Relaxed structures: SrPdGe3

In SrPdGe3, one Pd atom in 5 was replaced by Cu, Cd or Au. All runs used one cell of 25 atoms, in which the atoms and the lattice relaxed.

SrPdGe3 (I4mm), relaxed in HSE12s:
{"group": "I4mm", "cell": {"a": 4.463, "c": 10.334}, "sites": [["Ge", "2a", 0, 0, 0.5999], ["Ge", "4b", 0, 0.5, 0.2447], ["Pd", "2a", 0, 0, 0.357], ["Sr", "2a", 0, 0, 0.9988]]}

Cu substituting for Pd in SrPdGe3 (I4mm), 1 in 5, relaxed in r2SCAN:
{"group": "I4", "cell": {"a": 10.044, "c": 10.179}, "sites": [["Cu", "2a", 0, 0, 0.1575], ["Ge", "2a", 0, 0, 0.3979], ["Ge", "4b", 0, 0.5, 0.0459], ["Ge", "8c", 0.0987, 0.2992, 0.9012], ["Ge", "8c", 0.099, 0.8035, 0.047], ["Ge", "8c", 0.0996, 0.7997, 0.5435], ["Pd", "8c", 0.101, 0.2994, 0.6549], ["Sr", "2a", 0, 0, 0.7961], ["Sr", "8c", 0.1004, 0.3004, 0.299]]}

Cu substituting for Pd in SrPdGe3 (I4mm), 1 in 5, relaxed in PBEsol:
{"group": "I4", "cell": {"a": 9.97, "c": 10.101}, "sites": [["Cu", "2a", 0, 0, 0.1577], ["Ge", "2a", 0, 0, 0.3966], ["Ge", "4b", 0, 0.5, 0.046], ["Ge", "8c", 0.0987, 0.2992, 0.9001], ["Ge", "8c", 0.099, 0.8035, 0.0472], ["Ge", "8c", 0.0994, 0.7997, 0.5435], ["Pd", "8c", 0.1011, 0.2993, 0.6553], ["Sr", "2a", 0, 0, 0.7969], ["Sr", "8c", 0.1003, 0.3003, 0.2995]]}

Cu substituting for Pd in SrPdGe3 (I4mm), 1 in 5, relaxed in HSE06:
{"group": "I4", "cell": {"a": 9.991, "c": 10.293}, "sites": [["Cu", "2a", 0, 0, 0.1605], ["Ge", "2a", 0, 0, 0.3998], ["Ge", "4b", 0, 0.5, 0.0457], ["Ge", "8c", 0.0983, 0.2994, 0.8998], ["Ge", "8c", 0.0994, 0.8026, 0.0458], ["Ge", "8c", 0.1, 0.799, 0.5437], ["Pd", "8c", 0.101, 0.2995, 0.6562], ["Sr", "2a", 0, 0, 0.7955], ["Sr", "8c", 0.1002, 0.3001, 0.2991]]}

Cu substituting for Pd in SrPdGe3 (I4mm), 1 in 5, relaxed in HSE12s:
{"group": "I4", "cell": {"a": 9.979, "c": 10.306}, "sites": [["Cu", "2a", 0, 0, 0.1616], ["Ge", "2a", 0, 0, 0.4013], ["Ge", "4b", 0, 0.5, 0.0456], ["Ge", "8c", 0.0982, 0.2994, 0.9], ["Ge", "8c", 0.0996, 0.8023, 0.0454], ["Ge", "8c", 0.1002, 0.7987, 0.5438], ["Pd", "8c", 0.1009, 0.2996, 0.6563], ["Sr", "2a", 0, 0, 0.7949], ["Sr", "8c", 0.1002, 0.3, 0.2988]]}

Cd substituting for Pd in SrPdGe3 (I4mm), 1 in 5, relaxed in r2SCAN:
{"group": "I4", "cell": {"a": 10.158, "c": 10.268}, "sites": [["Cd", "2a", 0, 0, 0.1643], ["Ge", "2a", 0, 0, 0.4216], ["Ge", "4b", 0, 0.5, 0.0459], ["Ge", "8c", 0.0983, 0.3002, 0.8993], ["Ge", "8c", 0.1034, 0.7961, 0.5476], ["Ge", "8c", 0.1057, 0.7905, 0.0378], ["Pd", "8c", 0.0977, 0.2997, 0.6551], ["Sr", "2a", 0, 0, 0.7949], ["Sr", "8c", 0.098, 0.3016, 0.2986]]}

Cd substituting for Pd in SrPdGe3 (I4mm), 1 in 5, relaxed in PBEsol:
{"group": "I4", "cell": {"a": 10.081, "c": 10.191}, "sites": [["Cd", "2a", 0, 0, 0.1654], ["Ge", "2a", 0, 0, 0.4213], ["Ge", "4b", 0, 0.5, 0.0459], ["Ge", "8c", 0.0986, 0.3005, 0.8981], ["Ge", "8c", 0.1032, 0.7957, 0.5477], ["Ge", "8c", 0.1048, 0.7915, 0.0376], ["Pd", "8c", 0.0983, 0.2999, 0.6554], ["Sr", "2a", 0, 0, 0.795], ["Sr", "8c", 0.0982, 0.3013, 0.2993]]}

Cd substituting for Pd in SrPdGe3 (I4mm), 1 in 5, relaxed in HSE06:
{"group": "I4", "cell": {"a": 10.111, "c": 10.36}, "sites": [["Cd", "2a", 0, 0, 0.1656], ["Ge", "2a", 0, 0, 0.4211], ["Ge", "4b", 0, 0.5, 0.0458], ["Ge", "8c", 0.0986, 0.3004, 0.8989], ["Ge", "8c", 0.1034, 0.7956, 0.5472], ["Ge", "8c", 0.1056, 0.7905, 0.0372], ["Pd", "8c", 0.0982, 0.2998, 0.6564], ["Sr", "2a", 0, 0, 0.7942], ["Sr", "8c", 0.0983, 0.302, 0.2987]]}

Cd substituting for Pd in SrPdGe3 (I4mm), 1 in 5, relaxed in HSE12s:
{"group": "I4", "cell": {"a": 10.1, "c": 10.367}, "sites": [["Cd", "2a", 0, 0, 0.1657], ["Ge", "2a", 0, 0, 0.4213], ["Ge", "4b", 0, 0.5, 0.0457], ["Ge", "8c", 0.0987, 0.3004, 0.8992], ["Ge", "8c", 0.1035, 0.7955, 0.5471], ["Ge", "8c", 0.1058, 0.7902, 0.0371], ["Pd", "8c", 0.0981, 0.2998, 0.6566], ["Sr", "2a", 0, 0, 0.794], ["Sr", "8c", 0.0983, 0.3022, 0.2984]]}

Au substituting for Pd in SrPdGe3 (I4mm), 1 in 5, relaxed in r2SCAN:
{"group": "I4", "cell": {"a": 10.109, "c": 10.218}, "sites": [["Au", "2a", 0, 0, 0.159], ["Ge", "2a", 0, 0, 0.4101], ["Ge", "4b", 0, 0.5, 0.0453], ["Ge", "8c", 0.0992, 0.3001, 0.9006], ["Ge", "8c", 0.1014, 0.7983, 0.5463], ["Ge", "8c", 0.103, 0.7951, 0.0416], ["Pd", "8c", 0.0989, 0.2998, 0.6554], ["Sr", "2a", 0, 0, 0.7986], ["Sr", "8c", 0.0984, 0.2992, 0.2981]]}

Au substituting for Pd in SrPdGe3 (I4mm), 1 in 5, relaxed in PBEsol:
{"group": "I4", "cell": {"a": 10.035, "c": 10.146}, "sites": [["Au", "2a", 0, 0, 0.1596], ["Ge", "2a", 0, 0, 0.4094], ["Ge", "4b", 0, 0.5, 0.0454], ["Ge", "8c", 0.0993, 0.3003, 0.8994], ["Ge", "8c", 0.1014, 0.7982, 0.5464], ["Ge", "8c", 0.1028, 0.7954, 0.0415], ["Pd", "8c", 0.099, 0.2999, 0.6558], ["Sr", "2a", 0, 0, 0.7989], ["Sr", "8c", 0.0986, 0.2992, 0.2987]]}

Au substituting for Pd in SrPdGe3 (I4mm), 1 in 5, relaxed in HSE06:
{"group": "I4", "cell": {"a": 10.056, "c": 10.314}, "sites": [["Au", "2a", 0, 0, 0.1609], ["Ge", "2a", 0, 0, 0.4094], ["Ge", "4b", 0, 0.5, 0.0451], ["Ge", "8c", 0.0991, 0.3003, 0.8996], ["Ge", "8c", 0.1015, 0.798, 0.546], ["Ge", "8c", 0.1029, 0.7952, 0.0413], ["Pd", "8c", 0.099, 0.2998, 0.6565], ["Sr", "2a", 0, 0, 0.7983], ["Sr", "8c", 0.0987, 0.2994, 0.2984]]}

Au substituting for Pd in SrPdGe3 (I4mm), 1 in 5, relaxed in HSE12s:
{"group": "I4", "cell": {"a": 10.044, "c": 10.318}, "sites": [["Au", "2a", 0, 0, 0.1613], ["Ge", "2a", 0, 0, 0.4098], ["Ge", "4b", 0, 0.5, 0.045], ["Ge", "8c", 0.0992, 0.3002, 0.8999], ["Ge", "8c", 0.1016, 0.7979, 0.5459], ["Ge", "8c", 0.103, 0.7951, 0.0412], ["Pd", "8c", 0.099, 0.2998, 0.6566], ["Sr", "2a", 0, 0, 0.798], ["Sr", "8c", 0.0987, 0.2994, 0.2981]]}
